Relaxed structures: W3MoS8

In a sheet of W3MoS8, every S atom was replaced by O, Se or Te. Each began in the structure of W3MoS8, and the atoms and the in-plane lattice relaxed within its symmetry.

A sheet of W3MoTe8, relaxed in PBEsol (VASP):
12
Lattice="6.0545 -3.4956 0 0 6.9911 0 0 0 16.615" pbc="T T F"
Te 4.036 0.001 6.498
Te 1.011 1.753 6.497
Te 4.031 3.497 6.497
Te 1.011 5.241 6.497
W 5.047 -1.75 8.308
W 2.013 0.001 8.308
W 5.047 1.753 8.308
Mo 2.017 3.497 8.308
Te 4.036 0.001 10.117
Te 1.011 1.753 10.118
Te 4.031 3.497 10.118
Te 1.011 5.241 10.118

A sheet of W3MoSe8, held on the lattice of W3MoS8, relaxed in PBEsol (VASP):
12
Lattice="5.4482 -3.1455 0 0 6.291 0 0 0 16.1409" pbc="T T F"
Se 3.631 0.001 6.348
Se 0.91 1.578 6.349
Se 3.627 3.147 6.349
Se 0.91 4.715 6.349
W 4.541 -1.575 8.071
W 1.812 0.001 8.071
W 4.541 1.577 8.071
Mo 1.815 3.147 8.071
Se 3.631 0.001 9.794
Se 0.91 1.578 9.793
Se 3.627 3.147 9.793
Se 0.91 4.715 9.793
